Relaxed structures: TiNb2Ge6

Films of TiNb2Ge6 with (001) faces were cut to different thicknesses. Each has the bulk's composition, and bare surfaces. Indices refer to the conventional cell of the ordered crystal (C222). On the hexagonal axes of the simpler crystal in which Ti and Nb aren't told apart, (001) is of the type {0001}. The in-plane lattice was held at the bulk's, and all atoms relaxed.

The (001) surface of TiNb2Ge6 (C222), 6.8 Å film, relaxed in r2SCAN:
9
Lattice="4.9583 0.0003 0 -2.4688 4.2877 0 0 0 17.498" pbc="T T F"
Ge 0.089 1.358 6.394
Ge 2.401 2.93 6.394
Nb 2.479 0 6.62
Ti 0 0 8.749
Ge 2.549 1.467 8.749
Ge -0.059 2.821 8.749
Nb 1.245 2.144 10.878
Ge 3.739 0.605 11.104
Ge -1.25 3.683 11.104

The (001) surface of TiNb2Ge6 (C222), 6.8 Å film, relaxed in PBEsol:
9
Lattice="4.9203 0.0001 0 -2.4501 4.2552 0 0 0 17.498" pbc="T T F"
Ge 0.036 1.399 6.427
Ge 2.435 2.856 6.427
Nb 2.46 0 6.615
Ti 0 0 8.749
Ge 2.515 1.448 8.749
Ge -0.045 2.807 8.749
Nb 1.235 2.128 10.883
Ge 3.692 0.672 11.071
Ge -1.222 3.583 11.071

The (001) surface of TiNb2Ge6 (C222), 13.5 Å film, relaxed in r2SCAN:
18
Lattice="4.9583 0.0003 0 -2.4688 4.2877 0 0 0 24.2482" pbc="T T F"
Ge 0.093 1.333 6.365
Ge 2.397 2.955 6.365
Nb 2.479 0 6.572
Ge 2.538 1.482 8.689
Ge -0.049 2.806 8.689
Ti 0 0 8.776
Ge 3.714 0.722 10.98
Nb 1.245 2.144 10.983
Ge -1.224 3.566 10.98
Nb 2.479 0 13.266
Ge 0.001 1.439 13.269
Ge 2.489 2.849 13.269
Ti 0 0 15.472
Ge 2.556 1.451 15.559
Ge -0.067 2.837 15.559
Nb 1.245 2.144 17.676
Ge 3.759 0.59 17.884
Ge -1.269 3.698 17.884

The (001) surface of TiNb2Ge6 (C222), 13.5 Å film, relaxed in PBEsol:
18
Lattice="4.9203 0.0001 0 -2.4501 4.2552 0 0 0 24.2482" pbc="T T F"
Ge 0.053 1.359 6.4
Ge 2.417 2.897 6.4
Nb 2.46 0 6.584
Ge 2.505 1.463 8.709
Ge -0.035 2.793 8.709
Ti 0 0 8.772
Ge 3.689 0.713 10.981
Nb 1.235 2.128 10.99
Ge -1.219 3.543 10.981
Nb 2.46 0 13.258
Ge 0.002 1.423 13.267
Ge 2.468 2.833 13.267
Ti 0 0 15.476
Ge 2.523 1.432 15.54
Ge -0.052 2.823 15.54
Nb 1.235 2.128 17.664
Ge 3.719 0.636 17.848
Ge -1.248 3.619 17.848

The (001) surface of TiNb2Ge6 (C222), 20.3 Å film, relaxed in r2SCAN:
27
Lattice="4.9583 0.0003 0 -2.4688 4.2877 0 0 0 30.9984" pbc="T T F"
Ge 0.092 1.328 6.351
Ge 2.397 2.96 6.351
Nb 2.479 0 6.564
Ge 2.538 1.488 8.673
Ge -0.049 2.8 8.673
Ti 0 0 8.765
Ge 3.709 0.724 10.961
Nb 1.245 2.144 10.974
Ge -1.22 3.564 10.961
Nb 2.479 0 13.244
Ge -0.01 1.423 13.244
Ge 2.5 2.865 13.244
Ti 0 0 15.499
Ge 2.531 1.457 15.499
Ge -0.041 2.831 15.499
Ge 3.733 0.724 17.754
Nb 1.245 2.144 17.754
Ge -1.243 3.564 17.754
Nb 2.479 0 20.024
Ge 0.001 1.444 20.037
Ge 2.488 2.844 20.037
Ti 0 0 22.233
Ge 2.561 1.448 22.325
Ge -0.072 2.84 22.325
Nb 1.245 2.144 24.435
Ge 3.764 0.587 24.648
Ge -1.274 3.701 24.648

The (001) surface of TiNb2Ge6 (C222), 20.3 Å film, relaxed in PBEsol:
27
Lattice="4.9203 0.0001 0 -2.4501 4.2552 0 0 0 30.9984" pbc="T T F"
Ge 0.052 1.354 6.399
Ge 2.419 2.901 6.399
Nb 2.46 0 6.583
Ge 2.506 1.467 8.703
Ge -0.035 2.789 8.703
Ti 0 0 8.774
Ge 3.686 0.714 10.974
Nb 1.235 2.128 10.992
Ge -1.215 3.541 10.974
Nb 2.46 0 13.25
Ge -0.008 1.411 13.254
Ge 2.478 2.844 13.254
Ti 0 0 15.499
Ge 2.502 1.441 15.499
Ge -0.032 2.815 15.499
Ge 3.704 0.715 17.745
Nb 1.235 2.128 17.749
Ge -1.234 3.54 17.745
Nb 2.46 0 20.006
Ge 0.002 1.426 20.024
Ge 2.468 2.829 20.024
Ti 0 0 22.225
Ge 2.526 1.431 22.295
Ge -0.056 2.825 22.295
Nb 1.235 2.128 24.415
Ge 3.723 0.635 24.6
Ge -1.253 3.62 24.6
